Relaxed structures: Fe4Co3Pd

In Fe4Co3Pd, every Pd atom was replaced by Mn, Ni or Pt. Each began in the structure of Fe4Co3Pd, and the atoms and the lattice relaxed within its symmetry.

Fe4Co3Ni (I4/mmm), spin-polarized, relaxed in PBEsol (VASP):
{"group": "I4/mmm", "cell": {"a": 3.969, "c": 11.151}, "sites": [["Co", "2b", 0, 0, 0.5], ["Co", "4e", 0, 0, 0.2491], ["Fe", "8g", 0, 0.5, 0.1259], ["Ni", "2a", 0, 0, 0]]}
